Ni3ZnNb2O9 (P3c1)

The starting structure is that of Mn2Zn2Nb2O9 (P3c1), with Mn replaced by Ni, and the Zn on one of its sites replaced by Ni.

Method
VASP relaxed the atoms and the lattice in PBE+U, with PBE PAW potentials (O, Ni_pv, Zn, Nb_pv), a 520 eV cutoff, Gaussian smearing of 0.05 eV, U = 6.2 eV on Ni d and 5×5×2 k-points along the computed cell's own vectors. r2SCAN was run once at that geometry, with no U, from the same starting spins. The spins are collinear and spin–orbit coupling is left out, so no moment has an orbital part. An atom's moment is the part within a sphere round it, so the atoms' moments needn't add up to the cell's. In a test, such moments on V to Ni lay typically 0.2 to 0.4 μB from measured ordered moments. In a test, a search of spin orders like the one below ended with antiparallel spins for three in four known antiferromagnets, and with parallel ones for seven in eight ferromagnets.

Computing times, on virtual CPUs of a shared Intel Xeon server
Method | k-points | Work | Runs | Total CPU time
PBE+U (VASP) | 5×5×2 | 1 cell of 30 atoms, relaxed | 6 | 5.3 h
r2SCAN (VASP) | 5×5×2 | 1 cell of 30 atoms, fixed geometry | 1 | 69 min
A total includes any relaxation, mostly from another method's geometry, and further runs for band edges, spin states, other properties or references, whose cells and meshes can differ.

The PBE+U formation energy is against the pure elements, each relaxed by the same method but with no U on Ni. It includes the fitted corrections of Wang et al. (2021) that the Materials Project uses: −0.687 eV for each O and −2.541 eV for each Ni. In a test on known compounds, such values lay typically 0.05 eV per atom from measured enthalpies, and over 0.18 in one case of ten. It doesn't show whether the crystal is stable against other compounds.

Structure
The crystal is trigonal (P3c1). Its 30-atom cell in fractional coordinates:
a, b, c = 5.197, 5.197, 14.247 Å; α, β, γ = 90°, 90°, 120°
O 0.6723 0.6529 0.589
O 0.9901 0.7063 0.7538
O 0.6603 0.9824 0.4237
O 0.3222 0.3397 0.4237
O 0.9806 0.3277 0.589
O 0.7163 0.7063 0.2538
O 0.0176 0.3397 0.9237
O 0.3471 0.0194 0.589
O 0.3471 0.3277 0.089
O 0.0176 0.6778 0.4237
O 0.6603 0.6778 0.9237
O 0.6723 0.0194 0.089
O 0.7163 0.0099 0.7538
O 0.2937 0.2837 0.7538
O 0.2937 0.0099 0.2538
O 0.9806 0.6529 0.089
O 0.9901 0.2837 0.2538
O 0.3222 0.9824 0.9237
Ni 0.3333 0.6667 0.0117
Ni 0.3333 0.6667 0.5117
Ni 0.6667 0.3333 0.9927
Ni 0.6667 0.3333 0.4927
Ni 0.6667 0.3333 0.6906
Ni 0.6667 0.3333 0.1906
Zn 0.3333 0.6667 0.2899
Zn 0.3333 0.6667 0.7899
Nb 0 0 0.6448
Nb 0 0 0.1448
Nb 0 0 0.8661
Nb 0 0 0.3661

Spin moments in μB, in the same order of atoms:
PBE+U: 0.02 0.03 0.00 0.00 0.02 −0.03 0.00 0.02 −0.02 0.00 0.00 −0.02 0.03 0.03 −0.03 −0.02 −0.03 0.00 1.78 −1.78 −1.78 1.78 1.78 −1.78 0.00 0.00 0.01 −0.01 0.02 −0.02
r2SCAN: 0.04 0.05 0.00 0.00 0.04 −0.05 0.00 0.04 −0.04 0.00 0.00 −0.04 0.05 0.05 −0.05 −0.04 −0.05 0.00 1.66 −1.66 −1.66 1.66 1.66 −1.66 0.00 0.00 0.01 −0.01 0.02 −0.02

Results
Net spin moment of the 30-atom cell: PBE+U gives 0.00 μB, r2SCAN gives 0.00 μB
Formation energy: PBE+U gives −2.148 eV/atom
Volume: PBE+U gives 11.11 Å³ per atom

In PBE+U the state given has antiparallel spins that cancel, and a gap at the computed k-points. Its spins started with sizes of 3 μB on Ni. The crystal was first relaxed from a start with parallel spins, and two other patterns of signs were then tried at that geometry. The lower lay 6 meV per atom of Ni below the first state, so it was relaxed in its turn and is the one given. The first had parallel spins, with a net moment of 12.00 μB for this cell. So small a difference leaves the true order open. The relaxation kept the symmetry of the atoms and their starting spins. Any distortions of under 0.02 Å were then averaged out.